Relaxed structures: K2NaLiTe2

In K2NaLiTe2, a fraction x of the K atoms was replaced by Rb. Every composition used one cell of 12 atoms with 4 of these sites, and the atoms and the lattice relaxed.

K2NaLiTe2 (P-4m2), relaxed in HSE06 (VASP):
{"group": "P-4m2", "cell": {"a": 4.956, "c": 8.019}, "sites": [["K", "2g", 0, 0.5, 0.6581], ["Li", "1b", 0.5, 0.5, 0], ["Na", "1a", 0, 0, 0], ["Te", "2g", 0, 0.5, 0.2131]]}

RbK3Na2Li2Te4 (Fmm2), relaxed in PBEsol (VASP):
{"group": "Fmm2", "cell": {"a": 9.867, "b": 9.872, "c": 16.009}, "sites": [["K", "4a", 0, 0, 0.4185], ["K", "8b", 0.25, 0.25, 0.0794], ["Li", "8c", 0, 0.2488, 0.25], ["Na", "8d", 0.247, 0, 0.7498], ["Rb", "4a", 0, 0, 0.9238], ["Te", "4a", 0, 0, 0.1469], ["Te", "4a", 0, 0, 0.6403], ["Te", "8b", 0.25, 0.25, 0.356]]}

RbK3Na2Li2Te4 (Fmm2), relaxed in r2SCAN (VASP):
{"group": "Fmm2", "cell": {"a": 9.981, "b": 9.981, "c": 16.067}, "sites": [["K", "4a", 0, 0, 0.4185], ["K", "8b", 0.25, 0.25, 0.0798], ["Li", "8c", 0, 0.2492, 0.2499], ["Na", "8d", 0.2486, 0, 0.7499], ["Rb", "4a", 0, 0, 0.923], ["Te", "4a", 0, 0, 0.1478], ["Te", "4a", 0, 0, 0.6419], ["Te", "8b", 0.25, 0.25, 0.3549]]}

RbKNaLiTe2 (Pmm2), relaxed in HSE06 (VASP):
{"group": "Pmm2", "cell": {"a": 5.025, "b": 5.029, "c": 8.103}, "sites": [["K", "1b", 0, 0.5, 0.338], ["Li", "1d", 0.5, 0.5, 0.0005], ["Na", "1a", 0, 0, 0.0008], ["Rb", "1c", 0.5, 0, 0.6586], ["Te", "1b", 0, 0.5, 0.7941], ["Te", "1c", 0.5, 0, 0.2079]]}

RbKNaLiTe2 (Pmm2), relaxed in PBEsol (VASP):
{"group": "Pmm2", "cell": {"a": 4.968, "b": 4.97, "c": 8.04}, "sites": [["K", "1b", 0, 0.5, 0.3393], ["Li", "1d", 0.5, 0.5, 0.0005], ["Na", "1a", 0, 0, 0.0007], ["Rb", "1c", 0.5, 0, 0.658], ["Te", "1b", 0, 0.5, 0.7914], ["Te", "1c", 0.5, 0, 0.2101]]}

RbKNaLiTe2 (Pmm2), relaxed in r2SCAN (VASP):
{"group": "Pmm2", "cell": {"a": 5.025, "b": 5.027, "c": 8.076}, "sites": [["K", "1b", 0, 0.5, 0.3388], ["Li", "1d", 0.5, 0.5, 0.9997], ["Na", "1a", 0, 0, 0.0007], ["Rb", "1c", 0.5, 0, 0.6589], ["Te", "1b", 0, 0.5, 0.794], ["Te", "1c", 0.5, 0, 0.2079]]}

Rb3KNa2Li2Te4 (Fmm2), relaxed in PBEsol (VASP):
{"group": "Fmm2", "cell": {"a": 9.999, "b": 10.0, "c": 16.136}, "sites": [["K", "4a", 0, 0, 0.4168], ["Li", "8c", 0, 0.2491, 0.2502], ["Na", "8d", 0.2474, 0, 0.7502], ["Rb", "4a", 0, 0, 0.9225], ["Rb", "8b", 0.25, 0.25, 0.0795], ["Te", "4a", 0, 0, 0.1497], ["Te", "4a", 0, 0, 0.6439], ["Te", "8b", 0.25, 0.25, 0.3536]]}

Rb3KNa2Li2Te4 (Fmm2), relaxed in r2SCAN (VASP):
{"group": "Fmm2", "cell": {"a": 10.122, "b": 10.126, "c": 16.219}, "sites": [["K", "4a", 0, 0, 0.416], ["Li", "8c", 0, 0.2488, 0.2504], ["Na", "8d", 0.2471, 0, 0.7502], ["Rb", "4a", 0, 0, 0.9224], ["Rb", "8b", 0.25, 0.25, 0.0799], ["Te", "4a", 0, 0, 0.1515], ["Te", "4a", 0, 0, 0.6449], ["Te", "8b", 0.25, 0.25, 0.3522]]}

Rb2NaLiTe2 (P-4m2), relaxed in HSE06 (VASP):
{"group": "P-4m2", "cell": {"a": 5.092, "c": 8.168}, "sites": [["Li", "1b", 0.5, 0.5, 0], ["Na", "1a", 0, 0, 0], ["Rb", "2g", 0, 0.5, 0.6614], ["Te", "2g", 0, 0.5, 0.2016]]}
